Crystal record: BaCaMg2Zn2 (Amm2)

The starting structure is that of CaMg2 (P6_3/mmc), with half of the Ca replaced by Ba and half of the Mg replaced by Zn in one ordered arrangement.

Structure relaxed by PBE in the program VASP. Relaxed separately: the machine-learned potential MACE-MPA-0.

Computing times, on virtual CPUs of a shared server
Method | k-points | One run
PBE (VASP) | 4×6×6 | 4.8 min on 2 CPUs
MACE-MPA-0 | n/a | under 1 s on 1 CPU
One run is the wall time to compute the 12-atom cell from scratch, at fixed geometry with those k-points, plus any analysis of its bands, orbitals and charges, which differs between methods.

The density of states is a broadened average over interpolated bands, and can be 20% or more from the value at the Fermi level itself. The k-mesh alone can make changes of about 3% in the density of states, so its trend here is hardly resolved.

Property | Method and value
Formation energy (eV/atom) | PBE gives −0.128, MACE-MPA-0 gives −0.128
Volume per atom (Å³) | PBE gives 26.57, MACE-MPA-0 gives 26.39
Density of states within 0.4 eV of E_F (states/eV per atom) | PBE gives 0.65

It has no band gap in PBE.

At 0 K, MACE-MPA-0 finds almost no stiffness against one strain.

data_BaCaMg2Zn2
_symmetry_space_group_name_H-M 'Amm2'
_symmetry_Int_Tables_number 38
_cell_length_a 9.705
_cell_length_b 6.236
_cell_length_c 10.537
_cell_angle_alpha 90
_cell_angle_beta 90
_cell_angle_gamma 90
loop_
_atom_site_label
_atom_site_fract_x
_atom_site_fract_y
_atom_site_fract_z
Mg1 0 0.2549 0.4265
Mg2 0.5 0.239 0.066
Ca1 0.3104 0 0.3261
Zn1 0.5 0 0.8317
Zn2 0 0 0.1713
Zn3 0.2453 0 0.0064
Ba1 0.2003 0 0.6735